Relaxed structures: BaLaMn2S5

Biaxial strain was applied to BaLaMn2S5 in the (001) plane. Positive strain is tensile. Indices refer to the conventional cell of the ordered crystal (P4/mmm). The atoms and the rest of the lattice relaxed, so that the only stress is the imposed one.

BaLaMn2S5 (P4/mmm), spin-polarized, relaxed in LDA (GPAW):
{"group": "P4/mmm", "cell": {"a": 4.553, "c": 8.648}, "sites": [["Ba", "1a", 0, 0, 0], ["La", "1b", 0, 0, 0.5], ["Mn", "2h", 0.5, 0.5, 0.2554], ["S", "1c", 0.5, 0.5, 0], ["S", "4i", 0, 0.5, 0.2912]]}

BaLaMn2S5 (P4/mmm), -1.5% biaxial strain in the (001) plane, spin-polarized, relaxed in PBEsol (VASP):
{"group": "P4/mmm", "cell": {"a": 4.608, "c": 8.899}, "sites": [["Ba", "1a", 0, 0, 0], ["La", "1b", 0, 0, 0.5], ["Mn", "2h", 0.5, 0.5, 0.2591], ["S", "1c", 0.5, 0.5, 0], ["S", "4i", 0, 0.5, 0.2977]]}

BaLaMn2S5 (P4/mmm), -0.75% biaxial strain in the (001) plane, spin-polarized, relaxed in PBEsol (VASP):
{"group": "P4/mmm", "cell": {"a": 4.643, "c": 8.849}, "sites": [["Ba", "1a", 0, 0, 0], ["La", "1b", 0, 0, 0.5], ["Mn", "2h", 0.5, 0.5, 0.2607], ["S", "1c", 0.5, 0.5, 0], ["S", "4i", 0, 0.5, 0.2976]]}

BaLaMn2S5 (P4/mmm), +0.75% biaxial strain in the (001) plane, spin-polarized, relaxed in PBEsol (VASP):
{"group": "P4/mmm", "cell": {"a": 4.713, "c": 8.769}, "sites": [["Ba", "1a", 0, 0, 0], ["La", "1b", 0, 0, 0.5], ["Mn", "2h", 0.5, 0.5, 0.2629], ["S", "1c", 0.5, 0.5, 0], ["S", "4i", 0, 0.5, 0.2976]]}

BaLaMn2S5 (P4/mmm), +1.5% biaxial strain in the (001) plane, spin-polarized, relaxed in PBEsol (VASP):
{"group": "P4/mmm", "cell": {"a": 4.749, "c": 8.736}, "sites": [["Ba", "1a", 0, 0, 0], ["La", "1b", 0, 0, 0.5], ["Mn", "2h", 0.5, 0.5, 0.2637], ["S", "1c", 0.5, 0.5, 0], ["S", "4i", 0, 0.5, 0.2976]]}

BaLaMn2S5 (P4/mmm), +1.5% biaxial strain in the (001) plane, spin-polarized, relaxed in LDA (GPAW):
{"group": "P4/mmm", "cell": {"a": 4.621, "c": 8.561}, "sites": [["Ba", "1a", 0, 0, 0], ["La", "1b", 0, 0, 0.5], ["Mn", "2h", 0.5, 0.5, 0.2579], ["S", "1c", 0.5, 0.5, 0], ["S", "4i", 0, 0.5, 0.2913]]}

BaLaMn2S5 (P4/mmm), +1.5% biaxial strain in the (001) plane, other dimensions held, spin-polarized, relaxed in PBEsol (VASP):
{"group": "P4/mmm", "cell": {"a": 4.749, "c": 8.805}, "sites": [["Ba", "1a", 0, 0, 0], ["La", "1b", 0, 0, 0.5], ["Mn", "2h", 0.5, 0.5, 0.2625], ["S", "1c", 0.5, 0.5, 0], ["S", "4i", 0, 0.5, 0.2983]]}
